Crystal record: AgScO2 (P4/mmm)

This crystal was derived from AgGaO2 (P4mm; itself made from SnO by substitution) by replacing Ga by Sc.

The geometry is from r2SCAN+D3(BJ) (our DFT code, 500 eV cutoff) under symmetry constraints. Single-point runs followed with optB86b-vdW (VASP). Values from PBE+D3(BJ) (our DFT code) follow a separate relaxation.

Computing times, on virtual CPUs of a shared Intel Xeon (Granite Rapids) server
Method | k-points | One run
r2SCAN+D3(BJ) (our DFT code) | 9×9×10 | 31 s on 1 CPU
r2SCAN+D3(BJ) (VASP) | 9×9×10 | not given
PBE+D3(BJ) (our DFT code) | 9×9×10 | 16 s on 1 CPU
r2SCAN (our DFT code) | 9×9×10 | 17 s on 1 CPU
One run is the wall time to compute the 4-atom cell from scratch, at fixed geometry with those k-points, plus any analysis of its bands, orbitals and charges, which differs between methods.

A machine-learned potential finds that this structure, once disturbed, distorts and gains at least 390 meV per atom. The density of states is a broadened average over interpolated bands, and can be 20% or more from the value at the Fermi level itself. The orbitals' densities at the program's own Fermi level add up to more than the r2SCAN+D3(BJ) density of states. Two such values in three are over 10% too low, and some by half. The Fermi velocity is from interpolated bands, which at times puts it 10 to 20% too low.

The crystal is tetragonal (P4/mmm). Its primitive cell in POSCAR format:
AgScO2
1.0
4.0139 0 0
0 4.0139 0
0 0 3.4449
O Sc Ag
2 1 1
Direct
0.5 0 0.125
0 0.5 0.125
0 0 0.125
0.5 0.5 0.625

At 0 K, PBE+D3(BJ) finds it unstable, with imaginary vibration at the zone centre (down to 307i cm⁻¹).

Formation energy (eV/atom): r2SCAN+D3(BJ) gives −1.823, PBE+D3(BJ) gives −1.643
Volume per atom (Å³): r2SCAN+D3(BJ) gives 13.88, PBE+D3(BJ) gives 14.00
Density of states at E_F (states/eV per atom): r2SCAN+D3(BJ) gives 0.24, PBE+D3(BJ) gives 0.38, optB86b-vdW gives 0.40
Highest phonon at Γ (cm⁻¹): PBE+D3(BJ) gives 529
Mean Fermi velocity (10⁵ m/s): r2SCAN+D3(BJ) gives 2.1, PBE+D3(BJ) gives 2.1, optB86b-vdW gives 2.2

It has no band gap in r2SCAN+D3(BJ), and the states at the Fermi level are mainly O p and Ag d.

A sample of this composition has been made, with a cell that fits R-3m (quoted by Sheets et al., 2006).